Relaxed structures: Ge4Si3C

Films of Ge4Si3C with (11-20) faces were cut to different thicknesses. Each has the bulk's composition, and bare surfaces. The in-plane lattice was held at the bulk's, and all atoms relaxed.

Ge4Si3C (R3m), relaxed in r2SCAN:
{"group": "R3m", "cell": {"a": 3.758, "c": 37.156}, "sites": [["C", "3a", 0, 0, 0.3755], ["Ge", "3a", 0, 0, 0.1216], ["Ge", "3a", 0, 0, 0.4294], ["Ge", "3a", 0, 0, 0.6304], ["Ge", "3a", 0, 0, 0.9386], ["Si", "3a", 0, 0, 0.1857], ["Si", "3a", 0, 0, 0.6944], ["Si", "3a", 0, 0, 0.8743]]}

Ge4Si3C (R3m), relaxed in PBEsol:
{"group": "R3m", "cell": {"a": 3.745, "c": 37.203}, "sites": [["C", "3a", 0, 0, 0.6249], ["Ge", "3a", 0, 0, 0.0614], ["Ge", "3a", 0, 0, 0.3691], ["Ge", "3a", 0, 0, 0.5713], ["Ge", "3a", 0, 0, 0.8783], ["Si", "3a", 0, 0, 0.1255], ["Si", "3a", 0, 0, 0.3051], ["Si", "3a", 0, 0, 0.8144]]}

The (11-20) surface of Ge4Si3C (R3m), 3.7 Å film, relaxed in r2SCAN:
16
Lattice="12.5741 -0.0103 0 -1.1182 6.4132 0 0 0 14.8726" pbc="T T F"
Ge 11.139 0.669 6.075
Ge 4.008 4.474 6.064
Si 7.499 2.712 6.2
Ge 9.733 2.462 7.066
Si 6.165 4.367 7.22
Si 0.663 0.831 7.283
C 0.64 5.757 7.352
Ge 2.554 5.946 7.419
C 1.199 2.551 7.52
Ge 3.114 2.739 7.453
Si 0.104 4.037 7.59
Si 6.724 1.16 7.652
Ge 9.174 5.669 7.806
Si 6.94 5.919 8.673
Ge 4.567 1.267 8.808
Ge 10.58 3.875 8.797

The (11-20) surface of Ge4Si3C (R3m), 3.7 Å film, relaxed in PBEsol:
16
Lattice="12.5882 0 0 -1.1142 6.3903 0 0 0 14.8726" pbc="T T F"
Ge 11.154 0.687 6.032
Ge 4.031 4.478 6.059
Si 7.53 2.756 6.196
Ge 9.74 2.434 7.117
Si 0.651 0.809 7.284
Si 6.163 4.345 7.279
Ge 3.116 2.731 7.443
C 0.642 5.724 7.357
Ge 2.559 5.926 7.43
C 1.199 2.529 7.516
Si 6.72 1.15 7.594
Si 0.094 4.004 7.589
Ge 9.183 5.629 7.756
Si 6.973 5.951 8.677
Ge 4.588 1.283 8.814
Ge 10.597 3.882 8.841

The (11-20) surface of Ge4Si3C (R3m), 5.6 Å film, relaxed in r2SCAN:
24
Lattice="12.5741 -0.0103 0 -1.1182 6.4132 0 0 0 16.7451" pbc="T T F"
Ge 11.149 0.622 5.967
Ge 3.836 3.792 6.034
Si 7.387 2.394 6.139
Ge 9.723 2.547 6.647
Ge 2.657 5.824 6.9
Si 6.082 4.157 7.049
Si 0.691 1.044 7.115
C 0.738 5.929 7.582
Ge 4.69 1.125 8.373
Si 7.019 1.662 8.373
C 1.1 2.487 8.373
Ge 3.078 3.093 8.373
Ge 10.378 4.125 8.373
Si 0.136 4.273 8.373
Si 6.914 5.891 8.373
Ge 9.356 6.379 8.373
C 0.738 5.929 9.163
Si 0.691 1.044 9.63
Si 6.082 4.157 9.696
Ge 2.657 5.824 9.845
Ge 9.723 2.547 10.098
Si 7.387 2.394 10.606
Ge 3.836 3.792 10.711
Ge 11.149 0.622 10.778

The (11-20) surface of Ge4Si3C (R3m), 5.6 Å film, relaxed in PBEsol:
24
Lattice="12.5882 0 0 -1.1142 6.3903 0 0 0 16.7451" pbc="T T F"
Ge 11.168 0.622 5.967
Ge 3.863 3.729 6.032
Si 7.405 2.366 6.117
Ge 9.739 2.529 6.703
Ge 2.685 5.775 6.923
Si 0.689 1.042 7.12
Si 6.094 4.11 7.073
C 0.76 5.924 7.591
Ge 10.442 0.044 8.373
Ge 4.704 1.167 8.373
Si 7.031 1.731 8.373
C 1.087 2.496 8.373
Ge 3.049 3.114 8.373
Ge 10.38 4.181 8.373
Si 0.138 4.262 8.373
Si 6.89 5.9 8.373
C 0.76 5.924 9.155
Si 0.689 1.042 9.625
Si 6.094 4.11 9.673
Ge 2.685 5.775 9.822
Ge 9.739 2.529 10.042
Si 7.405 2.366 10.628
Ge 3.863 3.729 10.713
Ge 11.168 0.622 10.778

The (11-20) surface of Ge4Si3C (R3m), 7.5 Å film, relaxed in r2SCAN:
32
Lattice="12.5741 -0.0103 0 -1.1182 6.4132 0 0 0 18.6177" pbc="T T F"
Ge 11.298 0.663 5.927
Ge 3.762 3.776 5.925
Si 7.414 2.319 6.117
Ge 9.804 2.477 6.692
Si 6.079 4.142 6.763
Ge 2.543 5.773 6.85
Si 0.768 1.023 7.278
C 0.681 5.884 7.286
Ge 9.207 6.173 8.113
Si 6.878 1.428 8.264
Ge 3.143 2.961 8.254
Si 6.828 5.735 8.298
Ge 4.534 0.989 8.375
C 1.174 2.498 8.407
Ge 10.451 4.066 8.406
Si 0.237 4.527 8.482
Si 0.796 1.32 10.135
Ge 11.01 0.859 10.211
Ge 3.975 4.195 10.243
C 0.615 5.705 10.211
Si 7.387 2.529 10.32
Si 6.319 4.635 10.353
Ge 2.584 6.168 10.364
Ge 9.766 2.967 10.504
C 1.24 2.677 11.332
Si 0.209 4.23 11.34
Ge 3.103 2.566 11.767
Si 6.638 0.935 11.855
Ge 9.245 5.684 11.926
Si 6.855 5.526 12.5
Ge 4.321 0.57 12.693
Ge 10.738 3.869 12.69

The (11-20) surface of Ge4Si3C (R3m), 7.5 Å film, relaxed in PBEsol:
32
Lattice="12.5882 0 0 -1.1142 6.3903 0 0 0 18.6177" pbc="T T F"
Ge 11.335 0.666 5.899
Ge 3.785 3.736 5.919
Si 7.444 2.307 6.086
Ge 9.82 2.447 6.715
Si 6.089 4.081 6.824
Ge 2.562 5.731 6.864
Si 0.754 1.02 7.298
C 0.699 5.868 7.313
Ge 9.214 6.188 8.086
Si 6.892 1.471 8.252
Ge 3.122 2.98 8.254
Si 6.828 5.736 8.304
Ge 4.54 1.009 8.376
C 1.155 2.511 8.42
Ge 10.459 4.067 8.421
Si 0.242 4.497 8.506
Si 0.799 1.302 10.111
Ge 11.016 0.872 10.197
Ge 3.983 4.204 10.241
C 0.598 5.706 10.198
Si 7.385 2.541 10.314
Si 6.335 4.666 10.366
Ge 2.565 6.175 10.364
Ge 9.771 2.993 10.532
C 1.256 2.673 11.305
Si 0.197 4.215 11.319
Si 6.646 0.886 11.794
Ge 3.119 2.536 11.753
Ge 9.263 5.643 11.902
Si 6.886 5.502 12.531
Ge 4.343 0.541 12.699
Ge 10.778 3.861 12.719

The (11-20) surface of Ge4Si3C (R3m), 9.4 Å film, relaxed in r2SCAN:
40
Lattice="12.5741 -0.0103 0 -1.1182 6.4132 0 0 0 20.4902" pbc="T T F"
Ge 11.363 0.681 5.945
Ge 3.715 3.702 5.972
Si 7.428 2.274 6.07
Ge 9.809 2.481 6.635
Si 6.079 4.047 6.782
Ge 2.458 5.73 6.79
Si 0.75 0.999 7.41
C 0.646 5.873 7.355
Ge 9.278 6.177 8.134
Si 6.84 1.389 8.208
Si 6.858 5.729 8.225
Ge 4.49 0.929 8.293
Ge 3.141 2.939 8.298
Ge 10.508 4.073 8.288
C 1.146 2.527 8.582
Si 0.265 4.511 8.599
Ge 11.016 0.874 10.245
Si 0.715 1.712 10.245
Si 7.379 2.459 10.245
Ge 9.702 2.905 10.245
Ge 3.994 4.117 10.245
Si 6.353 4.557 10.245
C 0.73 5.295 10.245
Ge 2.568 6.048 10.245
C 1.146 2.527 11.909
Si 0.265 4.511 11.891
Ge 4.49 0.929 12.197
Ge 3.141 2.939 12.192
Ge 10.508 4.073 12.202
Si 6.84 1.389 12.282
Si 6.858 5.729 12.265
Ge 9.278 6.177 12.357
Si 0.75 0.999 13.08
C 0.646 5.873 13.135
Si 6.079 4.047 13.708
Ge 2.458 5.73 13.7
Ge 9.809 2.481 13.855
Si 7.428 2.274 14.42
Ge 11.363 0.681 14.545
Ge 3.715 3.702 14.518

The (11-20) surface of Ge4Si3C (R3m), 9.4 Å film, relaxed in PBEsol:
40
Lattice="12.5882 0 0 -1.1142 6.3903 0 0 0 20.4902" pbc="T T F"
Ge 11.407 0.665 5.941
Ge 3.74 3.655 5.964
Si 7.457 2.243 6.054
Ge 9.829 2.441 6.653
Ge 2.486 5.697 6.789
Si 6.086 3.965 6.856
Si 0.737 0.992 7.449
C 0.676 5.862 7.37
Ge 9.273 6.191 8.124
Si 6.847 1.414 8.204
Si 6.852 5.715 8.224
Ge 4.487 0.957 8.298
Ge 3.116 2.975 8.297
Ge 10.521 4.083 8.273
C 1.132 2.549 8.589
Si 0.274 4.486 8.6
Ge 11.026 0.884 10.245
Si 0.709 1.709 10.245
Si 7.397 2.458 10.245
Ge 9.722 2.929 10.245
Ge 4.017 4.128 10.245
Si 6.381 4.561 10.245
C 0.721 5.286 10.245
Ge 2.543 6.054 10.245
C 1.132 2.549 11.901
Si 0.274 4.486 11.89
Ge 4.487 0.957 12.192
Ge 3.116 2.975 12.193
Ge 10.521 4.083 12.217
Si 6.847 1.414 12.286
Si 6.852 5.715 12.266
Ge 9.273 6.191 12.367
Si 0.737 0.992 13.042
C 0.676 5.862 13.12
Si 6.086 3.965 13.635
Ge 2.486 5.697 13.701
Ge 9.829 2.441 13.838
Si 7.457 2.243 14.436
Ge 11.407 0.665 14.55
Ge 3.74 3.655 14.526
